Relaxed structures: W2Mo2Ir3Pt

One point defect at a time was put into W2Mo2Ir3Pt: Mo vacancy; Pt-on-Mo antisite. The perfect cell has 32 atoms. Its lattice was held, and the atoms relaxed.

W2Mo2Ir3Pt (Pmm2), relaxed in r2SCAN:
{"group": "Pmm2", "cell": {"a": 4.448, "b": 5.513, "c": 4.856}, "sites": [["Ir", "1a", 0, 0, 0.6793], ["Ir", "1c", 0.5, 0, 0.3278], ["Ir", "1d", 0.5, 0.5, 0.3254], ["Mo", "2h", 0.5, 0.243, 0.8295], ["Pt", "1b", 0, 0.5, 0.6696], ["W", "2g", 0, 0.2474, 0.1694]]}

W2Mo2Ir3Pt (Pmm2), relaxed in PBEsol:
{"group": "Pmm2", "cell": {"a": 4.431, "b": 5.491, "c": 4.83}, "sites": [["Ir", "1a", 0, 0, 0.6784], ["Ir", "1c", 0.5, 0, 0.3282], ["Ir", "1d", 0.5, 0.5, 0.326], ["Mo", "2h", 0.5, 0.2441, 0.8294], ["Pt", "1b", 0, 0.5, 0.6697], ["W", "2g", 0, 0.2477, 0.1695]]}

A neutral Mo vacancy in W2Mo2Ir3Pt (Pmm2), 32-atom cell, relaxed in r2SCAN:
31
Lattice="-4.4482 -5.5134 -4.8558 4.4482 5.5134 -4.8558 4.4482 -5.5134 4.8558" pbc="T T T"
Ir 0.014 -0.004 -8.157
Ir 2.224 -2.741 -6.437
Ir 2.224 -0.018 -6.445
Ir 2.224 2.755 -6.412
W 0.005 -4.138 -5.678
W -0.033 -1.364 -5.62
Mo 2.224 -4.185 -4.024
Mo -2.224 -4.135 -4.014
Mo 2.224 -1.321 -4.025
Mo 2.224 1.337 -4.017
Ir -0.014 -5.518 -3.301
Pt -0.021 -2.747 -3.27
Pt 4.469 -2.747 -3.27
Ir 4.458 -0.008 -3.321
Pt 4.467 2.765 -3.259
Ir 2.224 -8.267 -1.606
Ir 2.224 -5.511 -1.618
Ir 2.224 -2.749 -1.573
Ir 2.224 -0.009 -1.585
Ir 6.672 -0.005 -1.576
W -0.005 -9.652 -0.822
W 0.033 -6.878 -0.765
W 0 -4.148 -0.828
W 4.449 -4.148 -0.828
W -0.003 -1.361 -0.843
W 4.451 -1.361 -0.843
Mo 2.224 -4.26 0.846
Mo 2.224 -1.337 0.806
Mo 6.672 -1.335 0.838
Ir 4.439 -5.521 1.535
Pt 4.429 -2.748 1.596

A neutral Mo vacancy in W2Mo2Ir3Pt (Pmm2), 32-atom cell, relaxed in PBEsol:
31
Lattice="-4.4306 -5.4915 -4.8303 4.4306 5.4915 -4.8303 4.4306 -5.4915 4.8303" pbc="T T T"
Ir 0.014 -0.004 -8.112
Ir 2.215 -2.729 -6.405
Ir 2.215 -0.019 -6.412
Ir 2.215 2.744 -6.382
W 0.004 -4.121 -5.651
W -0.037 -1.359 -5.591
Mo 2.215 -4.158 -4.002
Mo -2.215 -4.114 -3.996
Mo 2.215 -1.33 -4.003
Mo 2.215 1.34 -3.995
Ir -0.014 -5.495 -3.281
Pt -0.016 -2.738 -3.252
Pt 4.447 -2.738 -3.252
Ir -0.005 -0.007 -3.296
Ir 4.435 -0.007 -3.296
Pt 4.449 2.754 -3.243
Ir 2.215 -8.235 -1.6
Ir 2.215 -5.488 -1.616
Ir 2.215 -2.738 -1.565
Ir 2.215 -0.008 -1.576
Ir 6.646 -0.004 -1.57
W -0.004 -9.613 -0.821
W 0.037 -6.85 -0.761
W 0.001 -4.131 -0.825
W 4.429 -4.131 -0.825
W -0.004 -1.358 -0.838
W 4.435 -1.358 -0.838
Mo 2.215 -4.231 0.839
Mo 2.215 -1.339 0.805
Mo 6.646 -1.34 0.832
Pt 4.412 -2.738 1.588

A neutral Pt-on-Mo antisite in W2Mo2Ir3Pt (Pmm2), 32-atom cell, relaxed in r2SCAN:
32
Lattice="-4.4482 -5.5134 -4.8558 4.4482 5.5134 -4.8558 4.4482 -5.5134 4.8558" pbc="T T T"
Ir 0.003 -0.003 -8.146
Ir 2.224 -2.746 -6.46
Ir 2.224 -0.009 -6.461
Ir 2.224 2.754 -6.432
W 0.007 -4.156 -5.675
W 0.02 -1.369 -5.661
Mo -2.224 -4.192 -4.025
Mo 2.224 -4.196 -4.025
Mo 2.224 -1.311 -4.04
Mo 2.224 1.338 -4.021
Ir -0.003 -5.516 -3.29
Pt 0.002 -2.751 -3.252
Pt 4.446 -2.751 -3.252
Ir 0.005 -0.002 -3.283
Ir 4.443 -0.002 -3.283
Pt 4.447 2.763 -3.253
Ir 2.224 -8.26 -1.601
Ir 2.224 -5.524 -1.613
Ir 2.224 -2.757 -1.596
Ir 2.224 0.003 -1.605
Ir 6.672 -0.007 -1.612
W -0.007 -9.67 -0.819
W -0.02 -6.883 -0.805
W -0.001 -4.137 -0.816
W 4.449 -4.137 -0.816
W 0.026 -1.369 -0.81
W 4.422 -1.369 -0.81
Pt 2.224 -6.886 0.83
Mo 2.224 -4.135 0.839
Mo 2.224 -1.346 0.821
Mo 6.672 -1.326 0.823
Pt 4.45 -2.751 1.603

A neutral Pt-on-Mo antisite in W2Mo2Ir3Pt (Pmm2), 32-atom cell, relaxed in PBEsol:
32
Lattice="-4.4306 -5.4915 -4.8303 4.4306 5.4915 -4.8303 4.4306 -5.4915 4.8303" pbc="T T T"
Ir 0.002 -0.003 -8.1
Ir 2.215 -2.735 -6.426
Ir 2.215 -0.009 -6.428
Ir 2.215 2.744 -6.4
W 0.006 -4.138 -5.646
W 0.017 -1.364 -5.632
Mo -2.215 -4.17 -4.004
Mo 2.215 -4.167 -4.004
Mo 2.215 -1.319 -4.016
Mo 2.215 1.34 -3.999
Ir -0.002 -5.494 -3.27
Ir 0.007 -0.001 -3.263
Ir 4.423 -0.001 -3.262
Pt 0.005 -2.742 -3.235
Pt 4.426 -2.742 -3.235
Pt 4.431 2.751 -3.237
Ir 2.215 -8.229 -1.595
Ir 2.215 -5.499 -1.607
Ir 2.215 -2.745 -1.586
Ir 2.215 0.003 -1.596
Ir 6.646 -0.006 -1.601
W -0.006 -9.629 -0.816
W -0.017 -6.856 -0.802
W -0.001 -4.12 -0.813
W 4.432 -4.12 -0.813
W 0.023 -1.363 -0.808
W 4.408 -1.363 -0.808
Pt 2.215 -6.859 0.823
Mo 2.215 -4.118 0.834
Mo 2.215 -1.345 0.818
Mo 6.646 -1.332 0.818
Pt 4.431 -2.74 1.594
